Relaxed structures: Mg2RuPt9

One point defect at a time was put into Mg2RuPt9: Mg vacancy; Pt vacancy (site 3 of 4); B interstitial. The perfect cell has 24 atoms. Its lattice was held, and the atoms relaxed.

A neutral Mg vacancy in Mg2RuPt9 (P4/mmm), 24-atom cell, relaxed in r2SCAN:
{"group": "I4mm", "cell": {"a": 5.535, "c": 23.593}, "sites": [["Mg", "2a", 0, 0, 0.3319], ["Mg", "2a", 0, 0, 0.6677], ["Mg", "2a", 0, 0, 0.8288], ["Pt", "4b", 0, 0.5, 0.0013], ["Pt", "4b", 0, 0.5, 0.1668], ["Pt", "4b", 0, 0.5, 0.3323], ["Pt", "8c", 0.2462, 0.2462, 0.2474], ["Pt", "8c", 0.2474, 0.2474, 0.084], ["Pt", "8c", 0.2497, 0.2497, 0.9185], ["Ru", "2a", 0, 0, 0.0014], ["Ru", "2a", 0, 0, 0.502]]}

A neutral Mg vacancy in Mg2RuPt9 (P4/mmm), 24-atom cell, relaxed in PBEsol:
{"group": "I4mm", "cell": {"a": 5.509, "c": 23.481}, "sites": [["Mg", "2a", 0, 0, 0.3319], ["Mg", "2a", 0, 0, 0.6676], ["Mg", "2a", 0, 0, 0.829], ["Pt", "4b", 0, 0.5, 0.0013], ["Pt", "4b", 0, 0.5, 0.1667], ["Pt", "4b", 0, 0.5, 0.3324], ["Pt", "8c", 0.2461, 0.2461, 0.2473], ["Pt", "8c", 0.2474, 0.2474, 0.0838], ["Pt", "8c", 0.2497, 0.2497, 0.9187], ["Ru", "2a", 0, 0, 0.0014], ["Ru", "2a", 0, 0, 0.502]]}

A neutral Pt vacancy (site 3 of 4) in Mg2RuPt9 (P4/mmm), 24-atom cell, relaxed in r2SCAN:
{"group": "I4mm", "cell": {"a": 5.535, "c": 23.593}, "sites": [["Mg", "4b", 0, 0.5, 0.168], ["Mg", "4b", 0, 0.5, 0.3319], ["Pt", "2a", 0, 0, 0.167], ["Pt", "2a", 0, 0, 0.3339], ["Pt", "2a", 0, 0, 0.501], ["Pt", "2a", 0, 0, 0.8324], ["Pt", "2a", 0, 0, 0.9981], ["Pt", "8c", 0.2472, 0.2472, 0.7497], ["Pt", "8c", 0.2496, 0.2496, 0.5821], ["Pt", "8c", 0.2499, 0.2499, 0.4179], ["Ru", "4b", 0, 0.5, 0.001]]}

A neutral Pt vacancy (site 3 of 4) in Mg2RuPt9 (P4/mmm), 24-atom cell, relaxed in PBEsol:
{"group": "I4mm", "cell": {"a": 5.509, "c": 23.481}, "sites": [["Mg", "4b", 0, 0.5, 0.168], ["Mg", "4b", 0, 0.5, 0.3319], ["Pt", "2a", 0, 0, 0.1669], ["Pt", "2a", 0, 0, 0.334], ["Pt", "2a", 0, 0, 0.5009], ["Pt", "2a", 0, 0, 0.8325], ["Pt", "2a", 0, 0, 0.9983], ["Pt", "8c", 0.2474, 0.2474, 0.7499], ["Pt", "8c", 0.2498, 0.2498, 0.5818], ["Pt", "8c", 0.25, 0.25, 0.4181], ["Ru", "4b", 0, 0.5, 0.0008]]}

A neutral B interstitial in Mg2RuPt9 (P4/mmm), 24-atom cell, relaxed in r2SCAN:
{"group": "Fmmm", "cell": {"a": 7.827, "b": 7.827, "c": 23.593}, "sites": [["B", "4b", 0, 0, 0.5], ["Mg", "16m", 0, 0.2489, 0.1693], ["Pt", "8f", 0.25, 0.25, 0.25], ["Pt", "8g", 0.2379, 0, 0], ["Pt", "8i", 0, 0, 0.0861], ["Pt", "8i", 0, 0, 0.2505], ["Pt", "8i", 0, 0, 0.4107], ["Pt", "16j", 0.25, 0.25, 0.0833], ["Pt", "16n", 0.2479, 0, 0.1682], ["Ru", "8h", 0, 0.2386, 0]]}

A neutral B interstitial in Mg2RuPt9 (P4/mmm), 24-atom cell, relaxed in PBEsol:
{"group": "Fmmm", "cell": {"a": 7.79, "b": 7.79, "c": 23.481}, "sites": [["B", "4b", 0, 0, 0.5], ["Mg", "16m", 0, 0.249, 0.1692], ["Pt", "8f", 0.25, 0.25, 0.25], ["Pt", "8g", 0.2378, 0, 0], ["Pt", "8i", 0, 0, 0.0858], ["Pt", "8i", 0, 0, 0.2505], ["Pt", "8i", 0, 0, 0.4108], ["Pt", "16j", 0.25, 0.25, 0.083], ["Pt", "16n", 0.2478, 0, 0.168], ["Ru", "8h", 0, 0.2382, 0]]}
